Crystal record: ZnCr2Mn2O8 (Cmce)

The starting structure is that of Zn3V2O8 (Cmce), with V replaced by Cr, and the Zn on one of its sites replaced by Mn.

VASP relaxed the atoms and the lattice in PBE+U, with PBE PAW potentials (O, Cr_pv, Mn_pv, Zn), a 520 eV cutoff, Gaussian smearing of 0.05 eV, U = 3.7 eV on Cr d, U = 3.9 eV on Mn d and 4×4×3 k-points along the computed cell's own vectors. r2SCAN was run once at that geometry, with no U, from the same starting spins. Its potential for Cr has the 3p shell in the core. The spins are collinear and spin–orbit coupling is left out, so no moment has an orbital part. An atom's moment is the part within a sphere round it, so the atoms' moments needn't add up to the cell's. In a test, such moments on V to Ni lay typically 0.2 to 0.4 μB from measured ordered moments. In a test, a search of spin orders like the one below ended with antiparallel spins for three in four known antiferromagnets, and with parallel ones for seven in eight ferromagnets.

Computing times, on virtual CPUs of a shared server
Method | k-points | Work | Runs | Total CPU time
PBE+U (VASP) | 4×4×3 | 1 cell of 26 atoms, relaxed | 10 | 6.2 h
r2SCAN (VASP) | 4×4×3 | 1 cell of 26 atoms, fixed geometry | 1 | 78 min
A total includes any relaxation, mostly from another method's geometry, and further runs for band edges, spin states, other properties or references, whose cells and meshes can differ.

In a metal, r2SCAN tends to overstate moments. The PBE+U formation energy is against the pure elements, each relaxed by the same method but with no U on Cr or Mn. It includes the fitted corrections of Wang et al. (2021) that the Materials Project uses: −0.687 eV for each O, −1.999 eV for each Cr and −1.668 eV for each Mn. In a test on known compounds, such values lay typically 0.05 eV per atom from measured enthalpies, and over 0.18 in one case of ten. It doesn't show whether the crystal is stable against other compounds.

The crystal is orthorhombic (Cmce). Its 26-atom cell in fractional coordinates:
a, b, c = 6.668, 6.668, 8.194 Å; α, β, γ = 90°, 90°, 124.49°
O 0.1454 0.3836 0.0127
O 0.3836 0.1454 0.9873
O 0.3546 0.1164 0.5127
O 0.1164 0.3546 0.4873
O 0.8546 0.6164 0.9873
O 0.6164 0.8546 0.0127
O 0.6454 0.8836 0.4873
O 0.8836 0.6454 0.5127
O 0.9981 0.0019 0.2492
O 0.0019 0.9981 0.7508
O 0.2533 0.7467 0.2695
O 0.7467 0.2533 0.7305
O 0.2467 0.7533 0.7695
O 0.7533 0.2467 0.2305
O 0.4981 0.5019 0.2508
O 0.5019 0.4981 0.7492
Cr 0.6262 0.3738 0.1158
Cr 0.3738 0.6262 0.8842
Cr 0.8738 0.1262 0.6158
Cr 0.1262 0.8738 0.3842
Mn 0.6188 0.8812 0.25
Mn 0.8812 0.6188 0.75
Mn 0.3812 0.1188 0.75
Mn 0.1188 0.3812 0.25
Zn 0 0 0
Zn 0.5 0.5 0.5

Spin moments in μB, in the same order of atoms:
PBE+U: −0.10 −0.10 −0.10 −0.10 −0.10 −0.10 −0.10 −0.10 −0.06 −0.06 −0.09 −0.09 −0.09 −0.09 −0.06 −0.06 2.16 2.16 2.16 2.16 4.06 4.06 4.06 4.06 0.00 0.00
r2SCAN: −0.03 −0.03 −0.03 −0.03 −0.03 −0.03 −0.03 −0.03 −0.03 −0.03 −0.05 −0.05 −0.05 −0.05 −0.03 −0.03 2.01 2.01 2.01 2.01 3.93 3.93 3.93 3.93 0.01 0.01

Net spin moment of the 26-atom cell: PBE+U gives 24.00 μB, r2SCAN gives 24.00 μB
Formation energy: PBE+U gives −1.859 eV/atom
Volume: PBE+U gives 11.55 Å³ per atom

In PBE+U the state given has parallel spins, and no gap or one of under 0.1 eV. Its spins started with sizes of 4 μB on Cr and 5 μB on Mn. The crystal was first relaxed from a start with parallel spins, and two other patterns of signs were then tried at that geometry. The first state is the one given. The nearest other had antiparallel spins that cancel, and lay 61 meV per atom of Cr or Mn above it. An order that wasn't tried may lie lower. The relaxation kept the symmetry of the atoms and their starting spins. Any distortions of under 0.02 Å were then averaged out.